Crystal record: K2PtI2Br2 (Cmmm)

This crystal was derived from K2PtBr4 (P4/mmm) by replacing 50% of the Br by I in an ordered pattern.

How was it computed?
VASP relaxed the cell in PBEsol, with PBE PAW potentials (K_sv, Br, I, Pt), a 450 eV cutoff, Gaussian smearing of 0.02 eV. That geometry also served for the hybrid B3LYP (Quantum ESPRESSO). A copy was also relaxed with the machine-learned potential MACE-MPA-0+D3(BJ).

Computing times, on virtual CPUs of a shared Intel Xeon server
Method | k-points | One run
PBEsol (VASP) | 4×4×6 | not given
TPSS (VASP) | 4×4×6 | not given
B3LYP (Quantum ESPRESSO) | 2×2×3 | 3.7 min on 8 CPUs
MACE-MPA-0+D3(BJ) | n/a | under 1 s on 1 CPU
One run is the wall time to compute the 7-atom cell from scratch, at fixed geometry with those k-points, plus any analysis of its bands, orbitals and charges, which differs between methods.

Spin-orbit coupling is left out of the properties listed below, though the crystal holds I and Pt. The formation energy's elemental references include the Br2 molecule and the I2 molecule.

Where are the atoms?
The crystal is orthorhombic (Cmmm). Its primitive cell in JSON:
{"lattice_angstrom": [[7.5136, -0.5659, 0.0], [-0.5659, 7.5136, 0.0], [0.0, 0.0, 4.5019]], "species": ["K", "K", "I", "I", "Br", "Br", "Pt"], "fractional": [[0.0, 0.5, 0.5], [0.5, 0.0, 0.5], [0.735, 0.735, 0.0], [0.265, 0.265, 0.0], [0.7867, 0.2133, 0.0], [0.2133, 0.7867, 0.0], [0.0, 0.0, 0.0]]}

What does the calculation predict?
Band gap (eV): PBEsol gives 1.03, B3LYP gives 2.51
Formation energy (eV/atom): PBEsol gives −1.141, MACE-MPA-0+D3(BJ) gives −1.256
Volume per atom (Å³): PBEsol gives 36.10, MACE-MPA-0+D3(BJ) gives 36.34
Bulk modulus (GPa): PBEsol gives 11, MACE-MPA-0+D3(BJ) gives 11

In PBEsol the gap is direct; the valence edge is mainly Pt d and I p.

What is known of its stability?
At 0 K, PBEsol finds no imaginary vibration at the zone centre.